Relaxed structures: Ga2TeSe

The amount of As in Ga2TeSe was varied, by putting it in place of one Se atom (site 2 of 4) in cells of 48 and 16 atoms. In each cell the atoms and the lattice relaxed.

As substituting for Se (site 2 of 4) in Ga2TeSe (P3m1), 8.33% As, relaxed in PBE+D3(BJ):
{"group": "P31m", "cell": {"a": 6.828, "c": 32.186}, "sites": [["As", "1a", 0, 0, 0.6734], ["Ga", "1a", 0, 0, 0.0353], ["Ga", "1a", 0, 0, 0.4641], ["Ga", "1a", 0, 0, 0.5395], ["Ga", "1a", 0, 0, 0.9594], ["Ga", "2b", "1/3", "2/3", 0.0354], ["Ga", "2b", "1/3", "2/3", 0.4643], ["Ga", "2b", "1/3", "2/3", 0.54], ["Ga", "2b", "1/3", "2/3", 0.9594], ["Ga", "3c", 0, 0.3209, 0.7082], ["Ga", "3c", 0, 0.3333, 0.2118], ["Ga", "3c", 0, 0.3333, 0.2881], ["Ga", "3c", 0, 0.3336, 0.7846], ["Se", "1a", 0, 0, 0.1776], ["Se", "1a", 0, 0, 0.3221], ["Se", "2b", "1/3", "2/3", 0.1777], ["Se", "2b", "1/3", "2/3", 0.3221], ["Se", "2b", "1/3", "2/3", 0.6783], ["Se", "3c", 0, 0.3334, 0.9253], ["Te", "1a", 0, 0, 0.8261], ["Te", "2b", "1/3", "2/3", 0.826], ["Te", "3c", 0, 0.3323, 0.5813], ["Te", "3c", 0, 0.3333, 0.0769], ["Te", "3c", 0, 0.3337, 0.4226]]}

As substituting for Se (site 2 of 4) in Ga2TeSe (P3m1), 25% As, spin-polarized, relaxed in PBE+D3(BJ):
16
Lattice="3.9411 0 0 -1.9706 3.4131 0 0 0 32.0637" pbc="T T T"
Ga 0 0 1.131
Te 0 2.275 2.468
Se 0 0 5.708
Ga 0 2.275 6.807
Ga 0 2.275 9.261
Se 0 0 10.357
Te 0 2.275 13.596
Ga 0 0 14.938
Ga 0 0 17.374
Te 0 2.275 18.736
As 0 0 21.666
Ga 0 2.275 22.578
Ga 0 2.275 25.072
Te 0 0 26.419
Se 0 2.275 29.649
Ga 0 0 30.751
